Relaxed structures: ScHfSn

In ScHfSn, every Sn atom was replaced by Al or Sb. Each began in the structure of ScHfSn, and the atoms and the lattice relaxed within its symmetry.

ScHfSn (P4/nmm), relaxed in SOGGA (VASP):
{"group": "P4/nmm", "origin": 2, "cell": {"a": 4.175, "c": 7.737}, "sites": [["Hf", "2a", 0.25, 0.75, 0], ["Sc", "2c", 0.25, 0.25, 0.6657], ["Sn", "2c", 0.25, 0.25, 0.2819]]}

ScHfSn (P4/nmm), relaxed in r2SCAN+rVV10 (VASP):
{"group": "P4/nmm", "origin": 2, "cell": {"a": 4.218, "c": 7.792}, "sites": [["Hf", "2a", 0.25, 0.75, 0], ["Sc", "2c", 0.25, 0.25, 0.667], ["Sn", "2c", 0.25, 0.25, 0.2817]]}

ScHfSn (P4/nmm), relaxed in HSE06 (our DFT code):
{"group": "P4/nmm", "origin": 2, "cell": {"a": 4.244, "c": 7.796}, "sites": [["Hf", "2a", 0.25, 0.75, 0], ["Sc", "2c", 0.25, 0.25, 0.6679], ["Sn", "2c", 0.25, 0.25, 0.2818]]}

ScHfSn (P4/nmm), relaxed in HSEsol+SOC (our DFT code):
{"group": "P4/nmm", "origin": 2, "cell": {"a": 4.202, "c": 7.73}, "sites": [["Hf", "2a", 0.25, 0.75, 0], ["Sc", "2c", 0.25, 0.25, 0.6675], ["Sn", "2c", 0.25, 0.25, 0.2815]]}

ScHfAl (P4/nmm), relaxed in PBEsol (our DFT code):
{"group": "P4/nmm", "origin": 2, "cell": {"a": 4.113, "c": 7.574}, "sites": [["Al", "2c", 0.25, 0.25, 0.2713], ["Hf", "2a", 0.25, 0.75, 0], ["Sc", "2c", 0.25, 0.25, 0.6643]]}

ScHfAl (P4/nmm), relaxed in SOGGA (VASP):
{"group": "P4/nmm", "origin": 2, "cell": {"a": 4.106, "c": 7.571}, "sites": [["Al", "2c", 0.25, 0.25, 0.2709], ["Hf", "2a", 0.25, 0.75, 0], ["Sc", "2c", 0.25, 0.25, 0.6636]]}

ScHfAl (P4/nmm), relaxed in r2SCAN+rVV10 (VASP):
{"group": "P4/nmm", "origin": 2, "cell": {"a": 4.151, "c": 7.605}, "sites": [["Al", "2c", 0.25, 0.25, 0.2683], ["Hf", "2a", 0.25, 0.75, 0], ["Sc", "2c", 0.25, 0.25, 0.6627]]}

ScHfAl (P4/nmm), relaxed in HSE06 (our DFT code):
{"group": "P4/nmm", "origin": 2, "cell": {"a": 4.186, "c": 7.613}, "sites": [["Al", "2c", 0.25, 0.25, 0.2676], ["Hf", "2a", 0.25, 0.75, 0], ["Sc", "2c", 0.25, 0.25, 0.6642]]}

ScHfAl (P4/nmm), relaxed in HSEsol+SOC (our DFT code):
{"group": "P4/nmm", "origin": 2, "cell": {"a": 4.141, "c": 7.571}, "sites": [["Al", "2c", 0.25, 0.25, 0.2688], ["Hf", "2a", 0.25, 0.75, 0], ["Sc", "2c", 0.25, 0.25, 0.6655]]}

ScHfSb (P4/nmm), relaxed in SOGGA (VASP):
{"group": "P4/nmm", "origin": 2, "cell": {"a": 4.131, "c": 7.731}, "sites": [["Hf", "2a", 0.25, 0.75, 0], ["Sb", "2c", 0.25, 0.25, 0.2785], ["Sc", "2c", 0.25, 0.25, 0.6551]]}

ScHfSb (P4/nmm), relaxed in r2SCAN+rVV10 (VASP):
{"group": "P4/nmm", "origin": 2, "cell": {"a": 4.189, "c": 7.753}, "sites": [["Hf", "2a", 0.25, 0.75, 0], ["Sb", "2c", 0.25, 0.25, 0.2797], ["Sc", "2c", 0.25, 0.25, 0.6587]]}

ScHfSb (P4/nmm), relaxed in HSEsol+SOC (our DFT code):
{"group": "P4/nmm", "origin": 2, "cell": {"a": 4.167, "c": 7.671}, "sites": [["Hf", "2a", 0.25, 0.75, 0], ["Sb", "2c", 0.25, 0.25, 0.2791], ["Sc", "2c", 0.25, 0.25, 0.6585]]}

ScHfAl (P4/nmm), held on the lattice of ScHfSn, relaxed in r2SCAN (our DFT code):
{"group": "P4/nmm", "origin": 2, "cell": {"a": 4.232, "c": 7.815}, "sites": [["Al", "2c", 0.25, 0.25, 0.2639], ["Hf", "2a", 0.25, 0.75, 0], ["Sc", "2c", 0.25, 0.25, 0.6685]]}

ScHfAl (P4/nmm), held on the lattice of ScHfSn, relaxed in PBEsol (our DFT code):
{"group": "P4/nmm", "origin": 2, "cell": {"a": 4.183, "c": 7.755}, "sites": [["Al", "2c", 0.25, 0.25, 0.2672], ["Hf", "2a", 0.25, 0.75, 0], ["Sc", "2c", 0.25, 0.25, 0.6687]]}

ScHfAl (P4/nmm), held on the lattice of ScHfSn, relaxed in SOGGA (VASP):
{"group": "P4/nmm", "origin": 2, "cell": {"a": 4.175, "c": 7.737}, "sites": [["Al", "2c", 0.25, 0.25, 0.2671], ["Hf", "2a", 0.25, 0.75, 0], ["Sc", "2c", 0.25, 0.25, 0.6675]]}

ScHfAl (P4/nmm), held on the lattice of ScHfSn, relaxed in r2SCAN+rVV10 (VASP):
{"group": "P4/nmm", "origin": 2, "cell": {"a": 4.219, "c": 7.792}, "sites": [["Al", "2c", 0.25, 0.25, 0.2644], ["Hf", "2a", 0.25, 0.75, 0], ["Sc", "2c", 0.25, 0.25, 0.6675]]}

ScHfAl (P4/nmm), held on the lattice of ScHfSn, relaxed in HSE06 (our DFT code):
{"group": "P4/nmm", "origin": 2, "cell": {"a": 4.244, "c": 7.796}, "sites": [["Al", "2c", 0.25, 0.25, 0.2641], ["Hf", "2a", 0.25, 0.75, 0], ["Sc", "2c", 0.25, 0.25, 0.6689]]}

ScHfAl (P4/nmm), held on the lattice of ScHfSn, relaxed in HSEsol+SOC (our DFT code):
{"group": "P4/nmm", "origin": 2, "cell": {"a": 4.202, "c": 7.729}, "sites": [["Al", "2c", 0.25, 0.25, 0.2651], ["Hf", "2a", 0.25, 0.75, 0], ["Sc", "2c", 0.25, 0.25, 0.6696]]}
